Relaxed structures: Ti2Pt2S3Se5

In Ti2Pt2S3Se5, every Ti atom was replaced by Zr, Sn, Hf or W. Each began in the structure of Ti2Pt2S3Se5, and the atoms and the lattice relaxed within its symmetry.

Ti2Pt2S3Se5 (Pm), relaxed in rev-vdW-DF2 (VASP):
{"group": "Pm", "cell": {"a": 6.213, "b": 3.588, "c": 11.062, "beta": 90.03}, "sites": [["Pt", "1a", 0.9997, 0, 0.4905], ["Pt", "1b", 0.4999, 0.5, 0.4917], ["S", "1a", 0.3344, 0, 0.3794], ["S", "1a", 0.6659, 0, 0.1277], ["S", "1b", 0.8318, 0.5, 0.3785], ["Se", "1a", 0.3317, 0, 0.87], ["Se", "1a", 0.6675, 0, 0.6164], ["Se", "1b", 0.1656, 0.5, 0.6159], ["Se", "1b", 0.168, 0.5, 0.1441], ["Se", "1b", 0.8352, 0.5, 0.868], ["Ti", "1a", 0.9947, 0, 0.0087], ["Ti", "1b", 0.5057, 0.5, 0.0092]]}

Ti2Pt2S3Se5 (Pm), relaxed in LDA (GPAW):
{"group": "Pm", "cell": {"a": 6.125, "b": 3.537, "c": 10.519, "beta": 90.05}, "sites": [["Pt", "1a", 0.9997, 0, 0.4911], ["Pt", "1b", 0.4999, 0.5, 0.4921], ["S", "1a", 0.3339, 0, 0.3766], ["S", "1a", 0.666, 0, 0.1326], ["S", "1b", 0.832, 0.5, 0.3758], ["Se", "1a", 0.3317, 0, 0.8647], ["Se", "1a", 0.6673, 0, 0.6207], ["Se", "1b", 0.166, 0.5, 0.6204], ["Se", "1b", 0.1679, 0.5, 0.1481], ["Se", "1b", 0.835, 0.5, 0.862], ["Ti", "1a", 0.994, 0, 0.0078], ["Ti", "1b", 0.5066, 0.5, 0.0079]]}

Zr2Pt2S3Se5 (Pm), relaxed in rev-vdW-DF2 (VASP):
{"group": "Pm", "cell": {"a": 6.392, "b": 3.692, "c": 11.215, "beta": 90.03}, "sites": [["Pt", "1a", 0.9996, 0, 0.492], ["Pt", "1b", 0.4998, 0.5, 0.4932], ["S", "1a", 0.3344, 0, 0.3869], ["S", "1a", 0.6668, 0, 0.1345], ["S", "1b", 0.8317, 0.5, 0.3861], ["Se", "1a", 0.3327, 0, 0.8609], ["Se", "1a", 0.6673, 0, 0.6104], ["Se", "1b", 0.1656, 0.5, 0.6099], ["Se", "1b", 0.1673, 0.5, 0.1514], ["Se", "1b", 0.8342, 0.5, 0.8595], ["Zr", "1a", 0.9976, 0, 0.0067], ["Zr", "1b", 0.5029, 0.5, 0.0083]]}

Sn2Pt2S3Se5 (Pm), relaxed in r2SCAN+rVV10 (VASP) (doubtful: two programs disagree under rev-vdW-DF2):
{"group": "Pm", "cell": {"a": 6.418, "b": 3.708, "c": 11.478, "beta": 90.01}, "sites": [["Pt", "1a", 0.9999, 0, 0.5098], ["Pt", "1b", 0.5002, 0.5, 0.509], ["S", "1a", 0.3344, 0, 0.6111], ["S", "1a", 0.6677, 0, 0.865], ["S", "1b", 0.8325, 0.5, 0.6116], ["Se", "1a", 0.3335, 0, 0.1325], ["Se", "1a", 0.6672, 0, 0.3966], ["Se", "1b", 0.1658, 0.5, 0.8512], ["Se", "1b", 0.1661, 0.5, 0.3968], ["Se", "1b", 0.8329, 0.5, 0.1333], ["Sn", "1a", 0.9981, 0, 0.9921], ["Sn", "1b", 0.5017, 0.5, 0.991]]}

Sn2Pt2S3Se5 (Pm), relaxed in rev-vdW-DF2 (VASP) (doubtful: two programs disagree under rev-vdW-DF2):
{"group": "Pm", "cell": {"a": 6.481, "b": 3.745, "c": 11.065, "beta": 90.0}, "sites": [["Pt", "1a", 0.9999, 0, 0.5101], ["Pt", "1b", 0.5002, 0.5, 0.5095], ["S", "1a", 0.3342, 0, 0.6146], ["S", "1a", 0.6681, 0, 0.8583], ["S", "1b", 0.8327, 0.5, 0.6151], ["Se", "1a", 0.3342, 0, 0.1396], ["Se", "1a", 0.6671, 0, 0.393], ["Se", "1b", 0.1653, 0.5, 0.8439], ["Se", "1b", 0.1662, 0.5, 0.393], ["Se", "1b", 0.8322, 0.5, 0.1405], ["Sn", "1a", 0.9981, 0, 0.9921], ["Sn", "1b", 0.5018, 0.5, 0.9902]]}

Hf2Pt2S3Se5 (Pm), relaxed in rev-vdW-DF2 (VASP):
{"group": "Pm", "cell": {"a": 6.364, "b": 3.676, "c": 11.337, "beta": 90.04}, "sites": [["Hf", "1a", 0.9977, 0, 0.0073], ["Hf", "1b", 0.5029, 0.5, 0.0084], ["Pt", "1a", 0.9996, 0, 0.4914], ["Pt", "1b", 0.4998, 0.5, 0.4927], ["S", "1a", 0.3345, 0, 0.3869], ["S", "1a", 0.6668, 0, 0.1317], ["S", "1b", 0.8315, 0.5, 0.3861], ["Se", "1a", 0.3326, 0, 0.8649], ["Se", "1a", 0.6674, 0, 0.6094], ["Se", "1b", 0.1655, 0.5, 0.6089], ["Se", "1b", 0.1673, 0.5, 0.1485], ["Se", "1b", 0.8343, 0.5, 0.8637]]}

W2Pt2S3Se5 (Pm), relaxed in rev-vdW-DF2 (VASP):
{"group": "Pm", "cell": {"a": 6.118, "b": 3.483, "c": 11.416, "beta": 90.57}, "sites": [["Pt", "1a", 0.9998, 0, 0.4843], ["Pt", "1b", 0.4989, 0.5, 0.4797], ["S", "1a", 0.3247, 0, 0.3692], ["S", "1a", 0.6619, 0, 0.1594], ["S", "1b", 0.8331, 0.5, 0.3716], ["Se", "1a", 0.3314, 0, 0.8989], ["Se", "1a", 0.6655, 0, 0.6074], ["Se", "1b", 0.1695, 0.5, 0.1316], ["Se", "1b", 0.1749, 0.5, 0.6101], ["Se", "1b", 0.8394, 0.5, 0.8559], ["W", "1a", 0.9373, 0, 0.0101], ["W", "1b", 0.5636, 0.5, 0.0217]]}

W2Pt2S3Se5 (Pm), relaxed in LDA (GPAW):
{"group": "Pm", "cell": {"a": 6.058, "b": 3.439, "c": 10.873, "beta": 90.43}, "sites": [["Pt", "1a", 0.9999, 0, 0.4848], ["Pt", "1b", 0.499, 0.5, 0.4788], ["S", "1a", 0.3241, 0, 0.366], ["S", "1a", 0.6628, 0, 0.1637], ["S", "1b", 0.8342, 0.5, 0.369], ["Se", "1a", 0.3299, 0, 0.8966], ["Se", "1a", 0.6643, 0, 0.6104], ["Se", "1b", 0.1705, 0.5, 0.1348], ["Se", "1b", 0.1762, 0.5, 0.6137], ["Se", "1b", 0.8388, 0.5, 0.8508], ["W", "1a", 0.9372, 0, 0.0095], ["W", "1b", 0.563, 0.5, 0.0217]]}

Sn2Pt2S3Se5 (Pm), held on the lattice of Ti2Pt2S3Se5, relaxed in r2SCAN+rVV10 (VASP):
{"group": "Pm", "cell": {"a": 6.198, "b": 3.58, "c": 11.391, "beta": 90.03}, "sites": [["Pt", "1a", 0.9998, 0, 0.4895], ["Pt", "1b", 0.5001, 0.5, 0.4907], ["S", "1a", 0.3347, 0, 0.3831], ["S", "1a", 0.6682, 0, 0.1391], ["S", "1b", 0.8318, 0.5, 0.3824], ["Se", "1a", 0.334, 0, 0.8635], ["Se", "1a", 0.6676, 0, 0.6098], ["Se", "1b", 0.1655, 0.5, 0.1526], ["Se", "1b", 0.1658, 0.5, 0.6094], ["Se", "1b", 0.8323, 0.5, 0.8627], ["Sn", "1a", 0.9987, 0, 0.0075], ["Sn", "1b", 0.5014, 0.5, 0.0095]]}

Sn2Pt2S3Se5 (Pm), held on the lattice of Ti2Pt2S3Se5, relaxed in rev-vdW-DF2 (VASP):
{"group": "Pm", "cell": {"a": 6.213, "b": 3.588, "c": 11.06, "beta": 90.03}, "sites": [["Pt", "1a", 0.9997, 0, 0.4887], ["Pt", "1b", 0.5, 0.5, 0.4899], ["S", "1a", 0.3346, 0, 0.3787], ["S", "1a", 0.6691, 0, 0.146], ["S", "1b", 0.8318, 0.5, 0.378], ["Se", "1a", 0.3351, 0, 0.8571], ["Se", "1a", 0.6675, 0, 0.6137], ["Se", "1b", 0.1648, 0.5, 0.1597], ["Se", "1b", 0.1657, 0.5, 0.6135], ["Se", "1b", 0.8314, 0.5, 0.8563], ["Sn", "1a", 0.9989, 0, 0.0075], ["Sn", "1b", 0.5014, 0.5, 0.0109]]}
